Relaxed structures: NiFe

Films of NiFe with (11-20) faces were cut to different thicknesses. Each has the bulk's composition, and bare surfaces. Indices refer to the conventional cell of the ordered crystal (R-3m). On the cubic axes of the simpler crystal in which Fe and Ni aren't told apart, (11-20) is of the type {110}. The in-plane lattice was held at the bulk's, and all atoms relaxed.

The (11-20) surface of NiFe (R-3m), 8.7 Å film, spin-polarized, relaxed in PBEsol (VASP):
14
Lattice="4.3116 0.0027 0 -1.4177 4.0367 0 0 0 20.4217" pbc="T T F"
Fe 2.156 0.001 6.528
Ni -0.709 2.018 6.625
Ni 0 0 7.695
Fe 1.447 2.02 7.686
Fe 2.156 0.001 8.948
Ni -0.709 2.018 8.996
Ni 0 0 10.211
Fe 1.447 2.02 10.211
Ni -0.709 2.018 11.425
Fe 2.156 0.001 11.474
Ni 0 0 12.727
Fe 1.447 2.02 12.736
Ni -0.709 2.018 13.797
Fe 2.156 0.001 13.893
